Relaxed structures: TiVSi4

Biaxial strain was applied to TiVSi4 in the (010) plane. Positive strain is tensile. Indices refer to the conventional cell of the ordered crystal (Amm2). The atoms and the rest of the lattice relaxed, so that the only stress is the imposed one.

TiVSi4 (Amm2), -2.4% biaxial strain in the (010) plane, relaxed in PBEsol (VASP):
{"group": "Amm2", "cell": {"a": 3.467, "b": 3.525, "c": 12.702}, "sites": [["Si", "2a", 0, 0, 0.4384], ["Si", "2a", 0, 0, 0.7468], ["Si", "2b", 0.5, 0, 0.2478], ["Si", "2b", 0.5, 0, 0.5658], ["Ti", "2b", 0.5, 0, 0.899], ["V", "2a", 0, 0, 0.1022]]}

TiVSi4 (Amm2), -1.2% biaxial strain in the (010) plane, relaxed in PBEsol (VASP):
{"group": "Amm2", "cell": {"a": 3.51, "b": 3.488, "c": 12.858}, "sites": [["Si", "2a", 0, 0, 0.2523], ["Si", "2a", 0, 0, 0.5604], ["Si", "2b", 0.5, 0, 0.4354], ["Si", "2b", 0.5, 0, 0.7529], ["Ti", "2b", 0.5, 0, 0.102], ["V", "2a", 0, 0, 0.897]]}

TiVSi4 (Amm2), +1.2% biaxial strain in the (010) plane, relaxed in PBEsol (VASP):
{"group": "Amm2", "cell": {"a": 3.595, "b": 3.423, "c": 13.171}, "sites": [["Si", "2a", 0, 0, 0.251], ["Si", "2a", 0, 0, 0.5578], ["Si", "2b", 0.5, 0, 0.4372], ["Si", "2b", 0.5, 0, 0.7543], ["Ti", "2b", 0.5, 0, 0.1039], ["V", "2a", 0, 0, 0.8956]]}

TiVSi4 (Amm2), +2.4% biaxial strain in the (010) plane, relaxed in PBEsol (VASP):
{"group": "Amm2", "cell": {"a": 3.637, "b": 3.394, "c": 13.327}, "sites": [["Si", "2a", 0, 0, 0.2506], ["Si", "2a", 0, 0, 0.5565], ["Si", "2b", 0.5, 0, 0.438], ["Si", "2b", 0.5, 0, 0.7551], ["Ti", "2b", 0.5, 0, 0.1049], ["V", "2a", 0, 0, 0.895]]}

TiVSi4 (Amm2), +2.4% biaxial strain in the (010) plane, other dimensions held, relaxed in PBEsol (VASP):
{"group": "Amm2", "cell": {"a": 3.637, "b": 3.454, "c": 13.327}, "sites": [["Si", "2a", 0, 0, 0.4431], ["Si", "2a", 0, 0, 0.7487], ["Si", "2b", 0.5, 0, 0.2455], ["Si", "2b", 0.5, 0, 0.5623], ["Ti", "2b", 0.5, 0, 0.8954], ["V", "2a", 0, 0, 0.1049]]}
